Relaxed structures: Pt7Cu

In Pt7Cu, every Pt atom was replaced by Ru, Pd or Ir. Each began in the structure of Pt7Cu, and the atoms and the lattice relaxed within its symmetry.

Pt7Cu (Fm-3m), relaxed in WC (Quantum ESPRESSO):
{"group": "Fm-3m", "cell": {"a": 7.778}, "sites": [["Cu", "4b", 0, 0, 0.5], ["Pt", "4a", 0, 0, 0], ["Pt", "24d", 0, 0.25, 0.25]]}

Pt7Cu (Fm-3m), relaxed in LAK (VASP):
{"group": "Fm-3m", "cell": {"a": 7.932}, "sites": [["Cu", "4b", 0, 0, 0.5], ["Pt", "4a", 0, 0, 0], ["Pt", "24d", 0, 0.25, 0.25]]}

Pt7Cu (Fm-3m), relaxed in OFR2 (VASP):
{"group": "Fm-3m", "cell": {"a": 7.778}, "sites": [["Cu", "4b", 0, 0, 0.5], ["Pt", "4a", 0, 0, 0], ["Pt", "24d", 0, 0.25, 0.25]]}

Ru7Cu (Fm-3m), relaxed in WC (Quantum ESPRESSO):
{"group": "Fm-3m", "cell": {"a": 7.521}, "sites": [["Cu", "4b", 0, 0, 0.5], ["Ru", "4a", 0, 0, 0], ["Ru", "24d", 0, 0.25, 0.25]]}

Ru7Cu (Fm-3m), relaxed in LAK (VASP):
{"group": "Fm-3m", "cell": {"a": 7.648}, "sites": [["Cu", "4b", 0, 0, 0.5], ["Ru", "4a", 0, 0, 0], ["Ru", "24d", 0, 0.25, 0.25]]}

Ru7Cu (Fm-3m), relaxed in OFR2 (VASP):
{"group": "Fm-3m", "cell": {"a": 7.519}, "sites": [["Cu", "4b", 0, 0, 0.5], ["Ru", "4a", 0, 0, 0], ["Ru", "24d", 0, 0.25, 0.25]]}

Pd7Cu (Fm-3m), relaxed in WC (Quantum ESPRESSO):
{"group": "Fm-3m", "cell": {"a": 7.714}, "sites": [["Cu", "4b", 0, 0, 0.5], ["Pd", "4a", 0, 0, 0], ["Pd", "24d", 0, 0.25, 0.25]]}

Pd7Cu (Fm-3m), relaxed in LAK (VASP):
{"group": "Fm-3m", "cell": {"a": 7.979}, "sites": [["Cu", "4b", 0, 0, 0.5], ["Pd", "4a", 0, 0, 0], ["Pd", "24d", 0, 0.25, 0.25]]}

Pd7Cu (Fm-3m), relaxed in OFR2 (VASP):
{"group": "Fm-3m", "cell": {"a": 7.7}, "sites": [["Cu", "4b", 0, 0, 0.5], ["Pd", "4a", 0, 0, 0], ["Pd", "24d", 0, 0.25, 0.25]]}

Ir7Cu (Fm-3m), relaxed in WC (Quantum ESPRESSO):
{"group": "Fm-3m", "cell": {"a": 7.641}, "sites": [["Cu", "4b", 0, 0, 0.5], ["Ir", "4a", 0, 0, 0], ["Ir", "24d", 0, 0.25, 0.25]]}

Ir7Cu (Fm-3m), relaxed in LAK (VASP):
{"group": "Fm-3m", "cell": {"a": 7.727}, "sites": [["Cu", "4b", 0, 0, 0.5], ["Ir", "4a", 0, 0, 0], ["Ir", "24d", 0, 0.25, 0.25]]}

Ir7Cu (Fm-3m), relaxed in OFR2 (VASP):
{"group": "Fm-3m", "cell": {"a": 7.635}, "sites": [["Cu", "4b", 0, 0, 0.5], ["Ir", "4a", 0, 0, 0], ["Ir", "24d", 0, 0.25, 0.25]]}

Ir7Cu (Fm-3m), held on the lattice of Pt7Cu, relaxed in r2SCAN (our DFT code):
{"group": "Fm-3m", "cell": {"a": 7.807}, "sites": [["Cu", "4b", 0, 0, 0.5], ["Ir", "4a", 0, 0, 0], ["Ir", "24d", 0, 0.25, 0.25]]}

Ir7Cu (Fm-3m), held on the lattice of Pt7Cu, relaxed in PBEsol (our DFT code):
{"group": "Fm-3m", "cell": {"a": 7.764}, "sites": [["Cu", "4b", 0, 0, 0.5], ["Ir", "4a", 0, 0, 0], ["Ir", "24d", 0, 0.25, 0.25]]}

Ir7Cu (Fm-3m), held on the lattice of Pt7Cu, relaxed in WC (Quantum ESPRESSO):
{"group": "Fm-3m", "cell": {"a": 7.778}, "sites": [["Cu", "4b", 0, 0, 0.5], ["Ir", "4a", 0, 0, 0], ["Ir", "24d", 0, 0.25, 0.25]]}

Ir7Cu (Fm-3m), held on the lattice of Pt7Cu, relaxed in LAK (VASP):
{"group": "Fm-3m", "cell": {"a": 7.932}, "sites": [["Cu", "4b", 0, 0, 0.5], ["Ir", "4a", 0, 0, 0], ["Ir", "24d", 0, 0.25, 0.25]]}

Ir7Cu (Fm-3m), held on the lattice of Pt7Cu, relaxed in OFR2 (VASP):
{"group": "Fm-3m", "cell": {"a": 7.777}, "sites": [["Cu", "4b", 0, 0, 0.5], ["Ir", "4a", 0, 0, 0], ["Ir", "24d", 0, 0.25, 0.25]]}
